Computed properties of Ag6SbPSe6 (R3)

Ag6SbPSe6 was derived from Ag3AsS3 (R3c) by replacing 50% of the As by P in an ordered pattern, then replacing As by Sb, then replacing S by Se.

r2SCAN: meta-GGA DFT (VASP), gave the structure
PBEsol: plane-wave DFT (VASP), relaxed for itself
MACE-MPA-0: machine-learned potential, relaxed for itself

Computing times, on virtual CPUs of a shared Intel Xeon server
Method | k-points | One run
r2SCAN (VASP) | 4×4×4 | 6 min on 1 CPU
PBEsol (VASP) | 4×4×4 | 3.8 min on 1 CPU
MS2 (VASP) | 4×4×4 | 5.6 min on 2 CPUs
MACE-MPA-0 | n/a | under 1 s on 1 CPU
One run is the wall time to compute the 14-atom cell from scratch, at fixed geometry with those k-points, plus any analysis of its bands, orbitals and charges, which differs between methods.

Spin-orbit coupling is left out of the properties listed below, though the crystal holds Sb. The formation energy's elemental references include orthorhombic P.

The crystal is trigonal (R3). Its primitive cell in extended XYZ format, in Å:
14
Lattice="5.7209 3.3029 3.0153 -5.7209 3.3029 3.0153 0 -6.6059 3.0153" pbc="T T T"
Se 1.768 -1.035 4.542
Se -1.781 -1.014 4.542
Se 3.827 2.001 2.92
Se 0.012 2.049 4.542
Se -3.646 2.314 2.92
Se -0.18 -4.315 2.92
P 0 0 3.474
Sb 0 0 7.701
Ag -1.01 -3.304 5.546
Ag 2.424 3.455 4.566
Ag -2.356 2.526 5.546
Ag 1.781 -3.827 4.566
Ag 3.366 0.777 5.546
Ag -4.204 0.371 4.566

Sb has 3 Se at 2.62 Å; P has 3 Se at 2.31 Å.

Property | r2SCAN | PBEsol | MACE-MPA-0
Band gap (eV) | 1.08 | 0.64 | n/a
Formation energy (eV/atom) | −0.147 | −0.062 | −0.107
Volume per atom (Å³) | 24.42 | 23.11 | 25.46
Harmonic-mean electron mass (m_e) | 0.401 | 0.345 | n/a
Harmonic-mean hole mass (m_e) | 0.57 | 0.62 | n/a

In r2SCAN the gap is indirect; the valence edge is mainly Se p and Ag d.

At 0 K, MACE-MPA-0 finds a vibration that is very soft or unstable.